Relaxed structures: TaW5

A uniaxial stress strained TaW5 along [001]. Positive strain is tensile. Indices refer to the conventional cell of the ordered crystal (Cmmm). On the cubic axes of the simpler crystal in which Ta and W aren't told apart, [001] is of the type <110>. The atoms and the rest of the lattice relaxed, so that the only stress is the imposed one.

TaW5 (Cmmm), relaxed in vdW-DF3-opt2 (Quantum ESPRESSO):
{"group": "Cmmm", "cell": {"a": 4.501, "b": 9.557, "c": 4.498}, "sites": [["Ta", "2a", 0, 0, 0], ["W", "2c", 0, 0.5, 0.5], ["W", "4i", 0, 0.3316, 0], ["W", "4j", 0, 0.1677, 0.5]]}

TaW5 (Cmmm), relaxed in r2SCAN+D3(BJ) (our DFT code):
{"group": "Cmmm", "cell": {"a": 4.488, "b": 9.539, "c": 4.488}, "sites": [["Ta", "2a", 0, 0, 0], ["W", "2c", 0, 0.5, 0.5], ["W", "4i", 0, 0.3313, 0], ["W", "4j", 0, 0.1679, 0.5]]}

TaW5 (Cmmm), relaxed in HSE06 (our DFT code):
{"group": "Cmmm", "cell": {"a": 4.501, "b": 9.554, "c": 4.494}, "sites": [["Ta", "2a", 0, 0, 0], ["W", "2c", 0, 0.5, 0.5], ["W", "4i", 0, 0.3311, 0], ["W", "4j", 0, 0.1681, 0.5]]}

TaW5 (Cmmm), relaxed in HISS (our DFT code):
{"group": "Cmmm", "cell": {"a": 4.493, "b": 9.535, "c": 4.486}, "sites": [["Ta", "2a", 0, 0, 0], ["W", "2c", 0, 0.5, 0.5], ["W", "4i", 0, 0.3308, 0], ["W", "4j", 0, 0.1683, 0.5]]}

TaW5 (Cmmm), -1.2% uniaxial strain along [001], relaxed in r2SCAN (our DFT code):
{"group": "Cmmm", "cell": {"a": 4.525, "b": 9.601, "c": 4.45}, "sites": [["Ta", "2a", 0, 0, 0], ["W", "2c", 0, 0.5, 0.5], ["W", "4i", 0, 0.3313, 0], ["W", "4j", 0, 0.168, 0.5]]}

TaW5 (Cmmm), -1.2% uniaxial strain along [001], relaxed in PBEsol (our DFT code):
{"group": "Cmmm", "cell": {"a": 4.504, "b": 9.551, "c": 4.427}, "sites": [["Ta", "2a", 0, 0, 0], ["W", "2c", 0, 0.5, 0.5], ["W", "4i", 0, 0.3316, 0], ["W", "4j", 0, 0.1679, 0.5]]}

TaW5 (Cmmm), -1.2% uniaxial strain along [001], relaxed in r2SCAN+D3(BJ) (our DFT code):
{"group": "Cmmm", "cell": {"a": 4.509, "b": 9.566, "c": 4.434}, "sites": [["Ta", "2a", 0, 0, 0], ["W", "2c", 0, 0.5, 0.5], ["W", "4i", 0, 0.3314, 0], ["W", "4j", 0, 0.168, 0.5]]}

TaW5 (Cmmm), -1.2% uniaxial strain along [001], relaxed in HSE06 (our DFT code):
{"group": "Cmmm", "cell": {"a": 4.52, "b": 9.583, "c": 4.44}, "sites": [["Ta", "2a", 0, 0, 0], ["W", "2c", 0, 0.5, 0.5], ["W", "4i", 0, 0.3311, 0], ["W", "4j", 0, 0.1682, 0.5]]}

TaW5 (Cmmm), -1.2% uniaxial strain along [001], relaxed in HISS (our DFT code):
{"group": "Cmmm", "cell": {"a": 4.511, "b": 9.566, "c": 4.432}, "sites": [["Ta", "2a", 0, 0, 0], ["W", "2c", 0, 0.5, 0.5], ["W", "4i", 0, 0.3309, 0], ["W", "4j", 0, 0.1683, 0.5]]}

TaW5 (Cmmm), -2.4% uniaxial strain along [001], relaxed in r2SCAN (our DFT code):
{"group": "Cmmm", "cell": {"a": 4.547, "b": 9.63, "c": 4.396}, "sites": [["Ta", "2a", 0, 0, 0], ["W", "2c", 0, 0.5, 0.5], ["W", "4i", 0, 0.3314, 0], ["W", "4j", 0, 0.1681, 0.5]]}

TaW5 (Cmmm), -2.4% uniaxial strain along [001], relaxed in PBEsol (our DFT code):
{"group": "Cmmm", "cell": {"a": 4.524, "b": 9.583, "c": 4.374}, "sites": [["Ta", "2a", 0, 0, 0], ["W", "2c", 0, 0.5, 0.5], ["W", "4i", 0, 0.3316, 0], ["W", "4j", 0, 0.1679, 0.5]]}

TaW5 (Cmmm), -2.4% uniaxial strain along [001], relaxed in r2SCAN+D3(BJ) (our DFT code):
{"group": "Cmmm", "cell": {"a": 4.53, "b": 9.596, "c": 4.38}, "sites": [["Ta", "2a", 0, 0, 0], ["W", "2c", 0, 0.5, 0.5], ["W", "4i", 0, 0.3314, 0], ["W", "4j", 0, 0.1681, 0.5]]}

TaW5 (Cmmm), -2.4% uniaxial strain along [001], relaxed in HSE06 (our DFT code):
{"group": "Cmmm", "cell": {"a": 4.541, "b": 9.614, "c": 4.386}, "sites": [["Ta", "2a", 0, 0, 0], ["W", "2c", 0, 0.5, 0.5], ["W", "4i", 0, 0.3312, 0], ["W", "4j", 0, 0.1683, 0.5]]}

TaW5 (Cmmm), -2.4% uniaxial strain along [001], relaxed in HISS (our DFT code):
{"group": "Cmmm", "cell": {"a": 4.529, "b": 9.597, "c": 4.378}, "sites": [["Ta", "2a", 0, 0, 0], ["W", "2c", 0, 0.5, 0.5], ["W", "4i", 0, 0.3309, 0], ["W", "4j", 0, 0.1684, 0.5]]}

TaW5 (Cmmm), -3.6% uniaxial strain along [001], relaxed in r2SCAN (our DFT code):
{"group": "Cmmm", "cell": {"a": 4.569, "b": 9.665, "c": 4.342}, "sites": [["Ta", "2a", 0, 0, 0], ["W", "2c", 0, 0.5, 0.5], ["W", "4i", 0, 0.3314, 0], ["W", "4j", 0, 0.1682, 0.5]]}

TaW5 (Cmmm), -3.6% uniaxial strain along [001], relaxed in PBEsol (our DFT code):
{"group": "Cmmm", "cell": {"a": 4.545, "b": 9.62, "c": 4.32}, "sites": [["Ta", "2a", 0, 0, 0], ["W", "2c", 0, 0.5, 0.5], ["W", "4i", 0, 0.3316, 0], ["W", "4j", 0, 0.168, 0.5]]}

TaW5 (Cmmm), -3.6% uniaxial strain along [001], relaxed in vdW-DF3-opt2 (Quantum ESPRESSO):
{"group": "Cmmm", "cell": {"a": 4.562, "b": 9.657, "c": 4.336}, "sites": [["Ta", "2a", 0, 0, 0], ["W", "2c", 0, 0.5, 0.5], ["W", "4i", 0, 0.3316, 0], ["W", "4j", 0, 0.168, 0.5]]}

TaW5 (Cmmm), -3.6% uniaxial strain along [001], relaxed in r2SCAN+D3(BJ) (our DFT code):
{"group": "Cmmm", "cell": {"a": 4.552, "b": 9.63, "c": 4.326}, "sites": [["Ta", "2a", 0, 0, 0], ["W", "2c", 0, 0.5, 0.5], ["W", "4i", 0, 0.3315, 0], ["W", "4j", 0, 0.1681, 0.5]]}

TaW5 (Cmmm), -3.6% uniaxial strain along [001], relaxed in HSE06 (our DFT code):
{"group": "Cmmm", "cell": {"a": 4.562, "b": 9.65, "c": 4.332}, "sites": [["Ta", "2a", 0, 0, 0], ["W", "2c", 0, 0.5, 0.5], ["W", "4i", 0, 0.3312, 0], ["W", "4j", 0, 0.1684, 0.5]]}

TaW5 (Cmmm), -3.6% uniaxial strain along [001], relaxed in HISS (our DFT code):
{"group": "Cmmm", "cell": {"a": 4.549, "b": 9.635, "c": 4.324}, "sites": [["Ta", "2a", 0, 0, 0], ["W", "2c", 0, 0.5, 0.5], ["W", "4i", 0, 0.331, 0], ["W", "4j", 0, 0.1685, 0.5]]}

TaW5 (Cmmm), -3.6% uniaxial strain along [001], other dimensions held, relaxed in r2SCAN (our DFT code):
{"group": "Cmmm", "cell": {"a": 4.504, "b": 9.573, "c": 4.342}, "sites": [["Ta", "2a", 0, 0, 0], ["W", "2c", 0, 0.5, 0.5], ["W", "4i", 0, 0.3315, 0], ["W", "4j", 0, 0.168, 0.5]]}

TaW5 (Cmmm), -3.6% uniaxial strain along [001], other dimensions held, relaxed in PBEsol (our DFT code):
{"group": "Cmmm", "cell": {"a": 4.484, "b": 9.522, "c": 4.32}, "sites": [["Ta", "2a", 0, 0, 0], ["W", "2c", 0, 0.5, 0.5], ["W", "4i", 0, 0.3317, 0], ["W", "4j", 0, 0.1679, 0.5]]}

TaW5 (Cmmm), -3.6% uniaxial strain along [001], other dimensions held, relaxed in r2SCAN+D3(BJ) (our DFT code):
{"group": "Cmmm", "cell": {"a": 4.488, "b": 9.539, "c": 4.326}, "sites": [["Ta", "2a", 0, 0, 0], ["W", "2c", 0, 0.5, 0.5], ["W", "4i", 0, 0.3315, 0], ["W", "4j", 0, 0.168, 0.5]]}

TaW5 (Cmmm), -3.6% uniaxial strain along [001], other dimensions held, relaxed in HSE06 (our DFT code):
{"group": "Cmmm", "cell": {"a": 4.501, "b": 9.554, "c": 4.332}, "sites": [["Ta", "2a", 0, 0, 0], ["W", "2c", 0, 0.5, 0.5], ["W", "4i", 0, 0.3313, 0], ["W", "4j", 0, 0.1682, 0.5]]}

TaW5 (Cmmm), -3.6% uniaxial strain along [001], other dimensions held, relaxed in HISS (our DFT code):
{"group": "Cmmm", "cell": {"a": 4.492, "b": 9.535, "c": 4.324}, "sites": [["Ta", "2a", 0, 0, 0], ["W", "2c", 0, 0.5, 0.5], ["W", "4i", 0, 0.3311, 0], ["W", "4j", 0, 0.1683, 0.5]]}
